Relaxed structures: TaSn2S4Se2

In a sheet of TaSn2S4Se2, one S atom in 12 (next to 3 Sn) was replaced by Cl or Te. All runs used one cell of 27 atoms, in which the atoms and the in-plane lattice relaxed.

A sheet of TaSn2S4Se2, relaxed in r2SCAN:
27
Lattice="-5.4111 -9.8698 0 10.8222 0 0 0 0 16.2019" pbc="T T F"
Se -1.804 -7.814 6.526
Se 1.804 -7.814 6.526
Se 5.411 -7.814 6.526
S 0 -4.375 6.632
S 3.607 -4.375 6.632
S 7.215 -4.375 6.632
S 1.804 -1.059 6.74
S 5.411 -1.059 6.74
S 9.019 -1.059 6.74
Sn 0 -6.542 8.101
Sn 3.607 -6.542 8.101
Sn 7.215 -6.542 8.101
Sn -1.804 -3.328 8.101
Sn 1.804 -3.328 8.101
Sn 5.411 -3.328 8.101
Ta 0 0 8.101
Ta 3.607 0 8.101
Ta 7.215 0 8.101
S -3.607 -8.81 9.462
S 0 -8.81 9.462
S 3.607 -8.81 9.462
S -1.804 -5.495 9.57
S 1.804 -5.495 9.57
S 5.411 -5.495 9.57
Se 0 -2.056 9.676
Se 3.607 -2.056 9.676
Se 7.215 -2.056 9.676

A sheet of TaSn2S4Se2, relaxed in PBEsol:
27
Lattice="-5.3494 -9.824 0 10.6988 0 0 0 0 16.2019" pbc="T T F"
Se -1.783 -7.792 6.518
Se 1.783 -7.792 6.518
Se 5.349 -7.792 6.518
S 0 -4.36 6.618
S 3.566 -4.36 6.618
S 7.133 -4.36 6.618
S 1.783 -1.051 6.736
S 5.349 -1.051 6.736
S 8.916 -1.051 6.736
Sn 0 -6.51 8.099
Sn 3.566 -6.51 8.099
Sn 7.133 -6.51 8.099
Sn -1.783 -3.314 8.103
Sn 1.783 -3.314 8.103
Sn 5.349 -3.314 8.103
Ta 0 0 8.101
Ta 3.566 0 8.101
Ta 7.133 0 8.101
S -3.566 -8.773 9.466
S 0 -8.773 9.466
S 3.566 -8.773 9.466
S -1.783 -5.465 9.584
S 1.783 -5.465 9.584
S 5.349 -5.465 9.584
Se 0 -2.032 9.684
Se 3.566 -2.032 9.684
Se 7.133 -2.032 9.684

Cl substituting for S (next to 3 Sn) in a sheet of TaSn2S4Se2, 1 in 12, relaxed in r2SCAN:
27
Lattice="-5.4449 -9.9393 0 10.8898 0 0 0 0 16.2019" pbc="T T F"
Se 1.815 -7.915 6.52
Cl 7.26 -4.431 6.496
Se -1.842 -7.875 6.558
Se 5.472 -7.875 6.558
S 0.005 -4.429 6.567
S 3.625 -4.429 6.567
S 1.815 -1.027 6.777
S 5.454 -1.008 6.793
S 9.066 -1.008 6.793
Sn 0.01 -6.58 8.016
Sn 3.619 -6.58 8.016
Sn 1.815 -3.358 8.036
Sn -1.739 -3.296 8.093
Sn 5.369 -3.296 8.093
Ta 3.662 -0.04 8.141
Ta 10.857 -0.04 8.141
Sn -3.63 -6.789 8.234
Ta 1.815 -9.887 8.287
S -0.013 -8.817 9.493
S 3.643 -8.817 9.493
S -1.827 -5.528 9.485
S 1.815 -5.537 9.501
S 5.457 -5.528 9.485
S -3.63 -8.932 9.552
Se 7.26 -2.074 9.637
Se 0.032 -2.057 9.697
Se 3.598 -2.057 9.697

Cl substituting for S (next to 3 Sn) in a sheet of TaSn2S4Se2, 1 in 12, relaxed in PBEsol:
27
Lattice="-5.3803 -9.8842 0 10.7605 0 0 0 0 16.2019" pbc="T T F"
Se 1.793 -7.91 6.511
S 0.001 -4.408 6.531
S 3.586 -4.408 6.531
Cl 7.174 -4.439 6.491
Se -1.828 -7.857 6.554
Se 5.414 -7.857 6.554
S 1.793 -1.002 6.782
S 5.399 -0.981 6.803
S 8.949 -0.981 6.803
Sn 0.009 -6.539 7.992
Sn 3.578 -6.539 7.992
Sn 1.793 -3.337 8.01
Sn -1.719 -3.274 8.078
Sn 5.306 -3.274 8.078
Sn -3.587 -6.742 8.234
Ta 3.616 -0.039 8.172
Ta 10.731 -0.039 8.172
Ta 1.793 -9.826 8.315
S -0.02 -8.757 9.51
S 3.607 -8.757 9.51
S -1.793 -5.488 9.49
S 1.793 -5.504 9.489
S 5.38 -5.488 9.49
S -3.587 -8.884 9.572
Se 7.174 -2.064 9.648
Se 0.038 -2.052 9.707
Se 3.549 -2.052 9.707

Te substituting for S (next to 3 Sn) in a sheet of TaSn2S4Se2, 1 in 12, relaxed in r2SCAN:
27
Lattice="-5.441 -9.9375 0 10.8821 0 0 0 0 16.2019" pbc="T T F"
Te 7.255 -4.402 6.119
Se -1.789 -7.937 6.541
Se 5.416 -7.937 6.541
Se 1.814 -7.888 6.579
S 0.055 -4.408 6.626
S 3.572 -4.408 6.626
S 1.814 -1.047 6.843
S 5.444 -0.972 6.804
S 9.065 -0.972 6.804
Sn -3.627 -6.637 8.008
Sn -1.783 -3.328 8.029
Sn 5.41 -3.328 8.029
Sn 0.003 -6.583 8.083
Sn 3.624 -6.583 8.083
Sn 1.814 -3.369 8.141
Ta 3.636 -0.013 8.21
Ta 10.874 -0.013 8.21
Ta 7.255 -0.002 8.255
S -3.627 -8.834 9.509
S -0.008 -8.831 9.529
S 3.635 -8.831 9.529
S -1.846 -5.537 9.486
S 5.473 -5.537 9.486
S 1.814 -5.558 9.579
Se -0.022 -2.097 9.707
Se 3.65 -2.097 9.707
Se 7.255 -2.102 9.661

Te substituting for S (next to 3 Sn) in a sheet of TaSn2S4Se2, 1 in 12, relaxed in PBEsol:
27
Lattice="-5.3768 -9.8808 0 10.7535 0 0 0 0 16.2019" pbc="T T F"
Te 7.169 -4.378 6.076
Se -1.766 -7.942 6.539
Se 5.351 -7.942 6.539
Se 1.792 -7.891 6.578
S 0.047 -4.388 6.575
S 3.537 -4.388 6.575
S 5.383 -0.938 6.835
S 8.955 -0.938 6.835
S 1.792 -1.012 6.875
Sn -3.584 -6.589 7.96
Sn 0 -6.538 8.044
Sn 3.584 -6.538 8.044
Sn -1.767 -3.303 8
Sn 5.352 -3.303 8
Sn 1.792 -3.345 8.1
Ta -0.007 -0.012 8.287
Ta 3.591 -0.012 8.287
Ta 7.169 -0.006 8.314
S -3.585 -8.753 9.542
S -1.829 -5.501 9.463
S 5.414 -5.501 9.463
S -0.007 -8.757 9.562
S 3.591 -8.757 9.562
S 1.792 -5.524 9.553
Se -0.023 -2.103 9.719
Se 3.608 -2.103 9.719
Se 7.169 -2.11 9.679
